Relaxed structures: Sb2S3

Biaxial strain was applied to a sheet of Sb2S3 in its plane. Positive strain is tensile. Only the atoms relaxed in the strained cells.

A sheet of Sb2S3, +0.8% biaxial strain in its plane, relaxed in PBE (VASP):
10
Lattice="9.3971 0 0 0 3.8832 0 0 0 19.0186" pbc="T T F"
S 8.407 2.912 6.215
Sb 0.076 0.971 7.473
S 4.107 0.971 8.109
Sb 6.01 2.912 8.526
S 7.825 0.971 9.393
S 1.572 2.912 9.626
Sb 3.387 0.971 10.492
S 5.29 2.912 10.909
Sb 9.321 2.912 11.545
S 0.99 0.971 12.804

A sheet of Sb2S3, +1.6% biaxial strain in its plane, relaxed in PBE (VASP):
10
Lattice="9.4716 0 0 0 3.9141 0 0 0 19.0186" pbc="T T F"
S 8.442 2.936 6.248
Sb 0.035 0.979 7.495
S 4.173 0.979 8.096
Sb 6.057 2.936 8.551
S 7.872 0.979 9.423
S 1.6 2.936 9.596
Sb 3.414 0.979 10.468
S 5.299 2.936 10.923
Sb 9.436 2.936 11.524
S 1.03 0.979 12.77

A sheet of Sb2S3, +2.4% biaxial strain in its plane, relaxed in PBE (VASP):
10
Lattice="9.5462 0 0 0 3.9449 0 0 0 19.0186" pbc="T T F"
S 8.477 2.959 6.281
Sb 9.541 0.986 7.516
S 4.241 0.986 8.083
Sb 6.105 2.959 8.576
S 7.919 0.986 9.452
S 1.628 2.959 9.566
Sb 3.441 0.986 10.443
S 5.305 2.959 10.936
Sb 0.005 2.959 11.503
S 1.069 0.986 12.738
